Relaxed structures: InAlP2

One point defect at a time was put into strained InAlP2: P vacancy (next to 4 In); In vacancy. The perfect cell has 32 atoms. Its lattice was held, and the atoms relaxed.

InAlP2 (P-4m2), under -1% of biaxial strain in the (001) plane, relaxed in PBEsol (Quantum ESPRESSO):
{"group": "P-4m2", "cell": {"a": 3.97, "c": 11.443}, "sites": [["Al", "2g", 0, 0.5, 0.884], ["In", "2g", 0, 0.5, 0.3657], ["P", "1b", 0.5, 0.5, 0], ["P", "1c", 0.5, 0.5, 0.5], ["P", "2e", 0, 0, 0.23]]}

A neutral P vacancy (next to 4 In) in InAlP2 (P-4m2), under -1% of biaxial strain in the (001) plane, 32-atom cell, relaxed in PBEsol (Quantum ESPRESSO):
{"group": "I-4m2", "cell": {"a": 7.941, "c": 22.885}, "sites": [["Al", "8i", 0, 0.2482, 0.1926], ["Al", "8i", 0, 0.2547, 0.6894], ["In", "8i", 0, 0.2255, 0.9395], ["In", "8i", 0, 0.2513, 0.4325], ["P", "2b", 0, 0, 0.5], ["P", "2c", 0, 0.5, 0.25], ["P", "2d", 0, 0.5, 0.75], ["P", "4e", 0, 0, 0.253], ["P", "4f", 0, 0.5, 0.5007], ["P", "16j", 0.2448, 0.2459, 0.8669]]}

A neutral In vacancy in InAlP2 (P-4m2), under -1% of biaxial strain in the (001) plane, 32-atom cell, relaxed in PBEsol (Quantum ESPRESSO):
{"group": "Imm2", "cell": {"a": 7.941, "b": 7.941, "c": 22.885}, "sites": [["Al", "2a", 0, 0, 0.057], ["Al", "2a", 0, 0, 0.5582], ["Al", "2b", 0, 0.5, 0.0554], ["Al", "2b", 0, 0.5, 0.5598], ["Al", "8e", 0.2456, 0.258, 0.4393], ["In", "2a", 0, 0, 0.3118], ["In", "2a", 0, 0, 0.8216], ["In", "2b", 0, 0.5, 0.8168], ["In", "8e", 0.2365, 0.2529, 0.1858], ["P", "4c", 0.2209, 0.5, 0.3789], ["P", "4c", 0.246, 0, 0.3845], ["P", "4c", 0.2466, 0, 0.1169], ["P", "4c", 0.2481, 0.5, 0.1145], ["P", "4d", 0, 0.2462, 0.7496], ["P", "4d", 0, 0.2475, 0.9971], ["P", "4d", 0, 0.251, 0.5005], ["P", "4d", 0, 0.2884, 0.259]]}
